RbAgY2F8 (P2/m)

RbAgY2F8 was modelled from KYF4 (R-3m; itself made from SrF2 by substitution) by replacing K by Rb, then making a 1 + 1 superlattice of Rb and Ag (10-10) planes (on the ordered crystal's own axes).

Structure relaxed by PBEsol in the program VASP. Also run on that structure: the hybrid HSE06@PBE (GPAW). Relaxed separately: the machine-learned potential SevenNet-l3i5+D3(BJ).

Computing times, on virtual CPUs of a shared server
Method | k-points | One run
PBEsol (VASP) | 7×4×4 | not given
revTPSS (VASP) | 7×4×4 | not given
HSE06@PBE (GPAW) | 4×2×2 | 2.3 min on 4 CPUs
SevenNet-l3i5+D3(BJ) | n/a | under 1 s on 1 CPU
One run is the wall time to compute the 12-atom cell from scratch, at fixed geometry with those k-points, plus any analysis of its bands, orbitals and charges, which differs between methods.

Property | Method and value
Band gap (eV) | PBEsol gives 2.91, HSE06@PBE gives 5.05
Formation energy (eV/atom) | PBEsol gives −3.367, SevenNet-l3i5+D3(BJ) gives −3.431
Volume per atom (Å³) | PBEsol gives 15.53, SevenNet-l3i5+D3(BJ) gives 16.12
Bulk modulus (GPa) | SevenNet-l3i5+D3(BJ) gives 59
Harmonic-mean electron mass (m_e) | PBEsol gives 0.654

In PBEsol the gap is indirect; the valence edge is mainly Ag d.

At 0 K, SevenNet-l3i5+D3(BJ) finds no imaginary vibration in a supercell of 48 atoms.

The crystal is monoclinic (P2/m). Its primitive cell in extended XYZ format, in Å:
12
Lattice="0 3.9492 0 0.0445 0 6.8362 6.9197 0 2.326" pbc="T T T"
F 4.78 0 2.544
F 4.804 1.975 5.559
F 6.625 0 4.59
F 6.396 1.975 8.05
F 0.339 0 4.572
F 0.569 1.975 1.113
F 2.184 0 6.619
F 2.16 1.975 3.603
Ag 3.482 0 4.581
Rb 3.46 1.975 1.163
Y 0 0 0
Y 0.022 1.975 3.418

Rb has 8 F at 2.75 to 2.89 Å; Y has 8 F at 2.15 to 2.37 Å; Ag has 8 F at 2.42 to 3.14 Å.